Bi2STeBr2 (P3m1)

This crystal was derived from Bi2STeCl2 (P3m1) by replacing Cl by Br.

Method
The geometry is from HSE06+D3 (VASP, 520 eV cutoff) under symmetry constraints. Values from r2SCAN+D3(BJ) (our DFT code) and the machine-learned potential PET-MAD-S 1.6+D3(BJ) follow a separate relaxation.

Computing times, on virtual CPUs of a shared AMD EPYC server
Method | k-points | One run
HSE06+D3 (VASP) | 3×3×1 | not given
r2SCAN+D3(BJ) (our DFT code) | 7×7×2 | 29 s on 1 CPU
r2SCAN+rVV10 (VASP) | 7×7×2 | not given
DD-RSH-CAM (VASP) | 4×4×1 | not given
PET-MAD-S 1.6+D3(BJ) | n/a | under 1 s on 1 CPU
One run is the wall time to compute the 6-atom cell from scratch, at fixed geometry with those k-points, plus any analysis of its bands, orbitals and charges, which differs between methods. One run of DD-RSH-CAM (VASP) leaves out the run for its permittivity. Semilocal runs correct the energies, forces and stresses of HSE06+D3 (VASP) for a coarse k-mesh, and a single run's time leaves them out.

Spin-orbit coupling is left out of the properties listed below, though the crystal holds Bi and Te. The formation energy's elemental references include the Br2 molecule and the S8 molecule. HSE06+D3 (VASP): In tests on layered crystals, this functional mostly had a layer's own lattice within 1%, but put the layers 2 to 3% too far apart. The HSE06+D3 k-mesh is coarse, which can put its gap about 0.1 eV off.

Structure
The crystal is trigonal (P3m1). Its primitive cell in JSON:
{"lattice_angstrom": [[0.0, 2.0842, -3.6099], [0.0, 2.0842, 3.6099], [13.1786, 0.0, 0.0]], "species": ["S", "Br", "Br", "Te", "Bi", "Bi"], "fractional": [[0.3333, 0.6667, 0.1103], [0.6667, 0.3333, 0.3401], [0.6667, 0.3333, 0.8676], [0.0, 0.0, 0.6177], [0.0, 0.0, 0.0119], [0.3333, 0.6667, 0.4829]]}

Properties
Property | Method and value
Band gap (eV) | HSE06+D3 gives 1.55, r2SCAN+D3(BJ) gives 1.26
Formation energy (eV/atom) | r2SCAN+D3(BJ) gives −0.678, PET-MAD-S 1.6+D3(BJ) gives −0.697
Volume per atom (Å³) | HSE06+D3 gives 33.05, r2SCAN+D3(BJ) gives 32.56, PET-MAD-S 1.6+D3(BJ) gives 32.29
Bulk modulus (GPa) | PET-MAD-S 1.6+D3(BJ) gives 22

In HSE06+D3 the gap is indirect; the conduction edge is mainly Bi p.

Stability
At 0 K, HSE06+D3 finds no imaginary vibration at the zone centre.